Cubic InVO2 from first principles

The starting structure is that of LiMnO2 (I41/amd), with Mn replaced by V, and Li replaced by In.

VASP relaxed the atoms and the lattice in PBE+U, with PBE PAW potentials (O, V_pv, In_d), a 520 eV cutoff, Gaussian smearing of 0.05 eV, U = 3.25 eV on V d and 5×5×5 k-points along the computed cell's own vectors. r2SCAN was run once at that geometry, with no U, from the same starting spins. The spins are collinear and spin–orbit coupling is left out, so no moment has an orbital part. An atom's moment is the part within a sphere round it, so the atoms' moments needn't add up to the cell's. In a test, such moments on V to Ni lay typically 0.2 to 0.4 μB from measured ordered moments. In a test, a search of spin orders like the one below ended with antiparallel spins for three in four known antiferromagnets, and with parallel ones for seven in eight ferromagnets.

Computing times, on virtual CPUs of a shared Intel Xeon server
Method | k-points | Work | Runs | Total CPU time
PBE+U (VASP) | 5×5×5 | 1 cell of 16 atoms, relaxed | 6 | 6.1 h
r2SCAN (VASP) | 5×5×5 | 1 cell of 16 atoms, fixed geometry | 1 | 32 min
A total includes any relaxation, mostly from another method's geometry, and further runs for band edges, spin states, other properties or references, whose cells and meshes can differ.

A machine-learned potential finds that the relaxed structure, once disturbed, distorts and gains about 203 meV per atom or more. In a metal, r2SCAN tends to overstate moments. The PBE+U formation energy is against the pure elements, each relaxed by the same method but with no U on V. It includes the fitted corrections of Wang et al. (2021) that the Materials Project uses: −0.687 eV for each O and −1.700 eV for each V. In a test on known compounds, such values lay typically 0.05 eV per atom from measured enthalpies, and over 0.18 in one case of ten. It doesn't show whether the crystal is stable against other compounds.

The crystal is cubic (Fd-3m). Its 16-atom cell in extended XYZ format, in Å:
16
Lattice="-3.3674 3.3674 4.7622 3.3674 -3.3674 4.7622 3.3674 3.3674 -4.7622" pbc="T T T"
O 0 2.058 3.307
O 1.31 0 0.926
O 3.367 -2.058 3.836
O 3.367 2.058 3.836
O 1.31 3.367 1.455
O 2.058 0 6.217
O 5.425 0 0.926
O 3.367 1.31 -1.455
V -1.684 3.367 3.572
V 0 1.684 1.191
V 1.684 3.367 3.572
V 0 5.051 1.191
In 0 1.684 5.953
In 1.684 0 3.572
In 3.367 1.684 1.191
In 1.684 3.367 -1.191

Spin moments in μB, in the same order of atoms:
PBE+U: −0.05 −0.05 −0.05 −0.05 −0.05 −0.05 −0.05 −0.05 1.98 1.98 1.98 1.98 −0.02 −0.02 −0.02 −0.02
r2SCAN: −0.07 −0.07 −0.07 −0.07 −0.07 −0.07 −0.07 −0.07 2.00 2.00 2.00 2.00 −0.03 −0.03 −0.03 −0.03

Net spin moment of the 16-atom cell: PBE+U gives 7.98 μB, r2SCAN gives 7.98 μB
Formation energy: PBE+U gives −1.574 eV/atom
Volume: PBE+U gives 13.50 Å³ per atom

In PBE+U the state given has parallel spins, and no gap or one of under 0.1 eV. Its spins started with sizes of 3 μB on V. The crystal was first relaxed from a start with parallel spins, and two other patterns of signs were then tried at that geometry. The first state is the one given. The nearest other had antiparallel spins that don't cancel, with a net moment of 3.99 μB for this cell, and lay 4 meV per atom of V above it. So small a difference leaves the true order open. The relaxation kept the symmetry of the atoms and their starting spins. Any distortions of under 0.02 Å were then averaged out. The crystal started in the space group I41/amd and ended in Fd-3m.